Relaxed structures: ScAl3O6

Hydrostatic pressure was applied to ScAl3O6. The atoms and the lattice relaxed at each pressure.

ScAl3O6 (P-3m1), at 4 GPa, relaxed in PBE (VASP):
{"group": "P-3m1", "cell": {"a": 3.118, "c": 11.62}, "sites": [["Al", "1b", 0, 0, 0.5], ["Al", "2d", "1/3", "2/3", 0.2564], ["O", "2c", 0, 0, 0.256], ["O", "2d", "1/3", "2/3", 0.0924], ["O", "2d", "1/3", "2/3", 0.4213], ["Sc", "1a", 0, 0, 0]]}

ScAl3O6 (P-3m1), at 8 GPa, relaxed in PBE (VASP):
{"group": "P-3m1", "cell": {"a": 3.101, "c": 11.543}, "sites": [["Al", "1b", 0, 0, 0.5], ["Al", "2d", "1/3", "2/3", 0.2565], ["O", "2c", 0, 0, 0.2561], ["O", "2d", "1/3", "2/3", 0.0926], ["O", "2d", "1/3", "2/3", 0.4213], ["Sc", "1a", 0, 0, 0]]}

ScAl3O6 (P-3m1), at 12 GPa, relaxed in PBE (VASP):
{"group": "P-3m1", "cell": {"a": 3.085, "c": 11.472}, "sites": [["Al", "1b", 0, 0, 0.5], ["Al", "2d", "1/3", "2/3", 0.2566], ["O", "2c", 0, 0, 0.2562], ["O", "2d", "1/3", "2/3", 0.0928], ["O", "2d", "1/3", "2/3", 0.4214], ["Sc", "1a", 0, 0, 0]]}
